Relaxed structures: CoNiSi4

Films of CoNiSi4 with (100) faces were cut to different thicknesses. Each has the bulk's composition, and bare surfaces. Indices refer to the conventional cell of the ordered crystal (C2/m). On the cubic axes of the simpler crystal in which Co and Ni aren't told apart, (100) is of the type {111}. The in-plane lattice was held at the bulk's, and all atoms relaxed.

The (100) surface of CoNiSi4 (C2/m), 6.2 Å film, relaxed in PBE (VASP):
12
Lattice="6.5943 0 0 0 3.8039 0 0 0 17.6693" pbc="T T F"
Si 2.245 0 6.607
Si 5.462 1.902 6.612
Co 4.406 0 7.287
Ni 1.103 1.902 7.276
Si 6.584 0 8.031
Si 3.318 1.902 8.07
Si 4.386 0 9.599
Si 1.12 1.902 9.639
Ni 0.007 0 10.393
Co 3.298 1.902 10.382
Si 2.242 0 11.058
Si 5.459 1.902 11.062

The (100) surface of CoNiSi4 (C2/m), 12.4 Å film, relaxed in PBE (VASP):
24
Lattice="6.5943 0 0 0 3.8039 0 0 0 23.8927" pbc="T T F"
Si 2.235 0 6.579
Si 5.434 1.902 6.616
Ni 1.082 1.902 7.248
Co 4.379 0 7.312
Si 6.565 0 8.016
Si 3.289 1.902 8.077
Si 4.353 0 9.607
Si 1.114 1.902 9.586
Ni 6.59 0 10.362
Co 3.267 1.902 10.418
Si 2.201 0 11.19
Si 5.462 1.902 11.164
Si 0.018 0 12.703
Si 3.352 1.902 12.729
Ni 2.224 0 13.531
Co 5.547 1.902 13.475
Si 4.46 0 14.286
Si 1.105 1.902 14.307
Si 5.525 1.902 15.816
Si 2.249 0 15.877
Co 4.435 0 16.58
Ni 1.137 1.902 16.644
Si 6.578 0 17.313
Si 3.379 1.902 17.277

The (100) surface of CoNiSi4 (C2/m), 18.7 Å film, relaxed in PBE (VASP):
36
Lattice="6.5943 0 0 0 3.8039 0 0 0 30.1162" pbc="T T F"
Si 2.259 0 6.605
Si 5.461 1.902 6.631
Co 4.41 0 7.32
Ni 1.111 1.902 7.268
Si 6.592 0 8.031
Si 3.321 1.902 8.083
Si 4.371 0 9.61
Si 1.129 1.902 9.598
Ni 0.008 0 10.392
Co 3.285 1.902 10.428
Si 2.218 0 11.176
Si 5.47 1.902 11.174
Si 6.593 0 12.723
Si 3.339 1.902 12.732
Ni 2.213 0 13.53
Co 5.525 1.902 13.502
Si 4.445 0 14.285
Si 1.093 1.902 14.26
Si 5.478 1.902 15.832
Si 2.236 0 15.856
Co 4.398 0 16.614
Ni 1.116 1.902 16.587
Si 6.584 0 17.384
Si 3.33 1.902 17.393
Si 4.453 0 18.942
Si 1.111 1.902 18.94
Co 0.043 0 19.688
Ni 3.32 1.902 19.725
Si 2.2 0 20.518
Si 5.552 1.902 20.506
Si 0.008 0 22.033
Si 3.332 1.902 22.086
Ni 2.218 0 22.848
Co 5.513 1.902 22.796
Si 4.462 0 23.486
Si 1.07 1.902 23.511
